Tetragonal Li2ScGaSe4 from first principles

This crystal was modelled from Li2InGaTe4 (I-4) by replacing In by Sc, then replacing Te by Se.

Our DFT code relaxed the cell in r2SCAN, with our DFT code's soft PAW datasets, plane waves to 500 eV, Gaussian smearing of 0.02 eV. That geometry also served for the hybrid HSE06 (VASP). A copy was also relaxed with PBEsol (our DFT code) and the machine-learned potential MACE-MPA-0.

Computing times, on virtual CPUs of a shared AMD EPYC server
Method | k-points | One run
r2SCAN (our DFT code) | 6×6×6 | 70 s on 1 CPU
PBEsol (our DFT code) | 6×6×6 | 50 s on 1 CPU
r2SCAN+D3(BJ)-ATM (our DFT code) | 6×6×6 | 36 s on 1 CPU
DD-r2SCANH (VASP) | 3×3×3 | not given
HSE06 (VASP) | 3×3×3 | not given
MACE-MPA-0 | n/a | under 1 s on 1 CPU
One run is the wall time to compute the 8-atom cell from scratch, at fixed geometry with those k-points, plus any analysis of its bands, orbitals and charges, which differs between methods. One run of DD-r2SCANH (VASP) leaves out the run for its permittivity. Semilocal runs correct the energies, forces and stresses of HSE06 (VASP) for a coarse k-mesh, and a single run's time leaves them out.

The HSE06 k-mesh is coarse, which can put its gap about 0.05 eV off.

The crystal is tetragonal (I-4). Its primitive cell in extended XYZ format, in Å:
8
Lattice="-2.9622 2.9622 5.6933 2.9622 -2.9622 5.6933 2.9622 2.9622 -5.6933" pbc="T T T"
Li 0 0 0
Li 2.962 0 2.847
Ga 0 2.962 2.847
Sc 0 0 5.693
Se -1.41 1.566 4.225
Se 1.566 1.41 7.161
Se 4.373 1.396 -1.468
Se 1.396 1.552 1.468

Li has 4 Se at 2.55 to 2.60 Å; Sc has 4 Se at 2.57 Å; Ga has 4 Se at 2.42 Å.

At 0 K, r2SCAN finds no imaginary vibration at the zone centre.

Band gap (eV): r2SCAN gives 2.54, HSE06 gives 3.23, PBEsol gives 2.12
Formation energy (eV/atom): r2SCAN gives −1.339, PBEsol gives −1.120, MACE-MPA-0 gives −1.165
Volume per atom (Å³): r2SCAN gives 24.98, PBEsol gives 24.46, MACE-MPA-0 gives 25.71
Mean static permittivity: r2SCAN gives 8.0, PBEsol gives 8.6
Bulk modulus (GPa): PBEsol gives 35, MACE-MPA-0 gives 29
Harmonic-mean electron mass (m_e): r2SCAN gives 0.743, HSE06 gives 0.681, PBEsol gives 0.713
Harmonic-mean hole mass (m_e): HSE06 gives 1.35
Mean electronic permittivity: r2SCAN gives 5.04, PBEsol gives 5.65

In r2SCAN the gap is indirect; the valence edge is mainly Se p; the conduction edge is mainly Sc d and Ga s.